Relaxed structures: SrRuIr2Ga4

In SrRuIr2Ga4, one Sr atom in 4 was replaced by Na, Ca or Ba. All runs used one cell of 32 atoms, in which the atoms and the lattice relaxed.

SrRuIr2Ga4 (R-3m), relaxed in r2SCAN:
{"group": "R-3m", "cell": {"a": 4.213, "c": 27.6}, "sites": [["Ga", "6c", 0, 0, 0.1345], ["Ga", "6c", 0, 0, 0.4088], ["Ir", "6c", 0, 0, 0.2332], ["Ru", "3b", 0, 0, 0.5], ["Sr", "3a", 0, 0, 0]]}

SrRuIr2Ga4 (R-3m), relaxed in PBEsol:
{"group": "R-3m", "cell": {"a": 4.204, "c": 27.203}, "sites": [["Ga", "6c", 0, 0, 0.1339], ["Ga", "6c", 0, 0, 0.4076], ["Ir", "6c", 0, 0, 0.2335], ["Ru", "3b", 0, 0, 0.5], ["Sr", "3a", 0, 0, 0]]}

SrRuIr2Ga4 (R-3m), relaxed in HSE06:
{"group": "R-3m", "cell": {"a": 4.211, "c": 27.611}, "sites": [["Ga", "6c", 0, 0, 0.1347], ["Ga", "6c", 0, 0, 0.4092], ["Ir", "6c", 0, 0, 0.2329], ["Ru", "3b", 0, 0, 0.5], ["Sr", "3a", 0, 0, 0]]}

SrRuIr2Ga4 (R-3m), relaxed in HISS:
{"group": "R-3m", "cell": {"a": 4.19, "c": 27.557}, "sites": [["Ga", "6c", 0, 0, 0.1347], ["Ga", "6c", 0, 0, 0.4094], ["Ir", "6c", 0, 0, 0.2325], ["Ru", "3b", 0, 0, 0.5], ["Sr", "3a", 0, 0, 0]]}

Na substituting for Sr in SrRuIr2Ga4 (R-3m), 1 in 4, relaxed in r2SCAN:
{"group": "R-3m", "cell": {"a": 8.395, "c": 27.605}, "sites": [["Ga", "6c", 0, 0, 0.1349], ["Ga", "6c", 0, 0, 0.4088], ["Ga", "18h", 0.002, 0.501, 0.866], ["Ga", "18h", 0.0072, 0.5036, 0.5922], ["Ir", "6c", 0, 0, 0.2351], ["Ir", "18h", 0.0012, 0.5006, 0.2319], ["Na", "3a", 0, 0, 0], ["Ru", "3b", 0, 0, 0.5], ["Ru", "9d", 0, 0.5, 0.5], ["Sr", "9e", 0, 0.5, 0]]}

Na substituting for Sr in SrRuIr2Ga4 (R-3m), 1 in 4, relaxed in PBEsol:
{"group": "R-3m", "cell": {"a": 8.382, "c": 27.187}, "sites": [["Ga", "6c", 0, 0, 0.1345], ["Ga", "6c", 0, 0, 0.4076], ["Ga", "18h", 0.0021, 0.501, 0.8667], ["Ga", "18h", 0.0074, 0.5037, 0.5933], ["Ir", "6c", 0, 0, 0.2357], ["Ir", "18h", 0.0012, 0.5006, 0.2322], ["Na", "3a", 0, 0, 0], ["Ru", "3b", 0, 0, 0.5], ["Ru", "9d", 0, 0.5, 0.5], ["Sr", "9e", 0, 0.5, 0]]}

Na substituting for Sr in SrRuIr2Ga4 (R-3m), 1 in 4, relaxed in HSE06:
{"group": "R-3m", "cell": {"a": 8.393, "c": 27.594}, "sites": [["Ga", "6c", 0, 0, 0.1351], ["Ga", "6c", 0, 0, 0.4091], ["Ga", "18h", 0.002, 0.501, 0.8659], ["Ga", "18h", 0.007, 0.5035, 0.5919], ["Ir", "6c", 0, 0, 0.2348], ["Ir", "18h", 0.0012, 0.5006, 0.2316], ["Na", "3a", 0, 0, 0], ["Ru", "3b", 0, 0, 0.5], ["Ru", "9d", 0, 0.5, 0.5], ["Sr", "9e", 0, 0.5, 0]]}

Na substituting for Sr in SrRuIr2Ga4 (R-3m), 1 in 4, relaxed in HISS:
{"group": "R-3m", "cell": {"a": 8.351, "c": 27.57}, "sites": [["Ga", "6c", 0, 0, 0.1351], ["Ga", "6c", 0, 0, 0.4094], ["Ga", "18h", 0.0018, 0.5009, 0.8658], ["Ga", "18h", 0.0066, 0.5033, 0.5915], ["Ir", "6c", 0, 0, 0.2343], ["Ir", "18h", 0.0011, 0.5005, 0.2313], ["Na", "3a", 0, 0, 0], ["Ru", "3b", 0, 0, 0.5], ["Ru", "9d", 0, 0.5, 0.5], ["Sr", "9e", 0, 0.5, 0]]}

Ca substituting for Sr in SrRuIr2Ga4 (R-3m), 1 in 4, relaxed in r2SCAN:
{"group": "R-3m", "cell": {"a": 8.414, "c": 27.34}, "sites": [["Ca", "3a", 0, 0, 0], ["Ga", "6c", 0, 0, 0.1347], ["Ga", "6c", 0, 0, 0.4083], ["Ga", "18h", 0.0007, 0.5004, 0.8659], ["Ga", "18h", 0.0028, 0.5014, 0.5924], ["Ir", "6c", 0, 0, 0.2347], ["Ir", "18h", 0.0001, 0.5, 0.7661], ["Ru", "3b", 0, 0, 0.5], ["Ru", "9d", 0, 0.5, 0.5], ["Sr", "9e", 0, 0.5, 0]]}

Ca substituting for Sr in SrRuIr2Ga4 (R-3m), 1 in 4, relaxed in PBEsol:
{"group": "R-3m", "cell": {"a": 8.4, "c": 26.928}, "sites": [["Ca", "3a", 0, 0, 0], ["Ga", "6c", 0, 0, 0.1341], ["Ga", "6c", 0, 0, 0.407], ["Ga", "18h", 0.0007, 0.5004, 0.8664], ["Ga", "18h", 0.0029, 0.5014, 0.5936], ["Ir", "6c", 0, 0, 0.2351], ["Ir", "18h", 0.0001, 0.5001, 0.7658], ["Ru", "3b", 0, 0, 0.5], ["Ru", "9d", 0, 0.5, 0.5], ["Sr", "9e", 0, 0.5, 0]]}

Ca substituting for Sr in SrRuIr2Ga4 (R-3m), 1 in 4, relaxed in HSE06:
{"group": "R-3m", "cell": {"a": 8.412, "c": 27.349}, "sites": [["Ca", "3a", 0, 0, 0], ["Ga", "6c", 0, 0, 0.1348], ["Ga", "6c", 0, 0, 0.4086], ["Ga", "18h", 0.0007, 0.5003, 0.8657], ["Ga", "18h", 0.0025, 0.5013, 0.592], ["Ir", "6c", 0, 0, 0.2343], ["Ir", "18h", 0.0001, 0.5, 0.7665], ["Ru", "3b", 0, 0, 0.5], ["Ru", "9d", 0, 0.5, 0.5], ["Sr", "9e", 0, 0.5, 0]]}

Ca substituting for Sr in SrRuIr2Ga4 (R-3m), 1 in 4, relaxed in HISS:
{"group": "R-3m", "cell": {"a": 8.371, "c": 27.292}, "sites": [["Ca", "3a", 0, 0, 0], ["Ga", "6c", 0, 0, 0.1348], ["Ga", "6c", 0, 0, 0.4089], ["Ga", "18h", 0.0006, 0.5003, 0.8657], ["Ga", "18h", 0.0023, 0.5012, 0.5917], ["Ir", "6c", 0, 0, 0.2339], ["Ir", "18h", 0.0001, 0.5, 0.7668], ["Ru", "3b", 0, 0, 0.5], ["Ru", "9d", 0, 0.5, 0.5], ["Sr", "9e", 0, 0.5, 0]]}

Ba substituting for Sr in SrRuIr2Ga4 (R-3m), 1 in 4, relaxed in r2SCAN:
{"group": "R-3m", "cell": {"a": 8.439, "c": 27.935}, "sites": [["Ba", "3a", 0, 0, 0], ["Ga", "6c", 0, 0, 0.1343], ["Ga", "6c", 0, 0, 0.4094], ["Ga", "18h", 0.0009, 0.5004, 0.1349], ["Ga", "18h", 0.0027, 0.5014, 0.4102], ["Ir", "6c", 0, 0, 0.2314], ["Ir", "18h", 0.0002, 0.5001, 0.2322], ["Ru", "3b", 0, 0, 0.5], ["Ru", "9d", 0, 0.5, 0.5], ["Sr", "9e", 0, 0.5, 0]]}

Ba substituting for Sr in SrRuIr2Ga4 (R-3m), 1 in 4, relaxed in PBEsol:
{"group": "R-3m", "cell": {"a": 8.42, "c": 27.544}, "sites": [["Ba", "3a", 0, 0, 0], ["Ga", "6c", 0, 0, 0.1337], ["Ga", "6c", 0, 0, 0.4083], ["Ga", "18h", 0.0009, 0.5004, 0.1343], ["Ga", "18h", 0.0027, 0.5014, 0.409], ["Ir", "6c", 0, 0, 0.2314], ["Ir", "18h", 0.0003, 0.5001, 0.2323], ["Ru", "3b", 0, 0, 0.5], ["Ru", "9d", 0, 0.5, 0.5], ["Sr", "9e", 0, 0.5, 0]]}

Ba substituting for Sr in SrRuIr2Ga4 (R-3m), 1 in 4, relaxed in HSE06:
{"group": "R-3m", "cell": {"a": 8.434, "c": 27.949}, "sites": [["Ba", "3a", 0, 0, 0], ["Ga", "6c", 0, 0, 0.1346], ["Ga", "6c", 0, 0, 0.4098], ["Ga", "18h", 0.0009, 0.5004, 0.1351], ["Ga", "18h", 0.0024, 0.5012, 0.4106], ["Ir", "6c", 0, 0, 0.2313], ["Ir", "18h", 0.0001, 0.5001, 0.232], ["Ru", "3b", 0, 0, 0.5], ["Ru", "9d", 0, 0.5, 0.5], ["Sr", "9e", 0, 0.5, 0]]}

Ba substituting for Sr in SrRuIr2Ga4 (R-3m), 1 in 4, relaxed in HISS:
{"group": "R-3m", "cell": {"a": 8.394, "c": 27.884}, "sites": [["Ba", "3a", 0, 0, 0], ["Ga", "6c", 0, 0, 0.1346], ["Ga", "6c", 0, 0, 0.4101], ["Ga", "18h", 0.0008, 0.5004, 0.1352], ["Ga", "18h", 0.0023, 0.5012, 0.4109], ["Ir", "6c", 0, 0, 0.2311], ["Ir", "18h", 0.0001, 0.5001, 0.2317], ["Ru", "3b", 0, 0, 0.5], ["Ru", "9d", 0, 0.5, 0.5], ["Sr", "9e", 0, 0.5, 0]]}
